Computed properties of MgSnZnO3 (P4mm)

The starting structure is that of SnO (P4/nmm), with 1/3 of the Sn replaced by Mg and 1/3 of the Sn replaced by Zn in one ordered arrangement.

How was it computed?
Structure relaxed by rev-vdW-DF2 in the program VASP. Also run on that structure: r2SCAN (VASP).

Computing times, on virtual CPUs of a shared server
Method | k-points | One run
rev-vdW-DF2 (VASP) | 9×9×3 | 4.3 min on 6 CPUs
r2SCAN (VASP) | 9×9×3 | 4.4 min on 6 CPUs
One run is the wall time to compute the 12-atom cell from scratch, at fixed geometry with those k-points, plus any analysis of its bands, orbitals and charges, which differs between methods.

A machine-learned potential finds that this structure, once disturbed, distorts and gains at least 177 meV per atom.

Where are the atoms?
data_MgSnZnO3
_symmetry_space_group_name_H-M 'P4mm'
_symmetry_Int_Tables_number 99
_cell_length_a 3.923
_cell_length_b 3.923
_cell_length_c 12.743
_cell_angle_alpha 90
_cell_angle_beta 90
_cell_angle_gamma 90
loop_
_atom_site_label
_atom_site_fract_x
_atom_site_fract_y
_atom_site_fract_z
O1 0 0.5 0.9668
O2 0 0.5 0.3258
O3 0 0.5 0.6848
Mg1 0.5 0.5 0.6592
Mg2 0.5 0.5 0.931
Zn1 0.5 0.5 0.2844
Zn2 0 0 0.7063
Sn1 0 0 0.0527
Sn2 0 0 0.4117

Mg has 4 O at 1.99 to 2.01 Å; Zn has 4 O at 1.98 to 2.03 Å; Sn has 4 O at 2.25 Å.

What does the calculation predict?
Method | Band gap (eV) | Formation energy (eV/atom) | Volume per atom (Å³)
rev-vdW-DF2 | 0.26 | −1.674 | 16.34
r2SCAN | 0.60 | n/a | n/a

Local-orbital LDA in the program CP2K disagrees on the volume per atom, giving 15.14 Å³.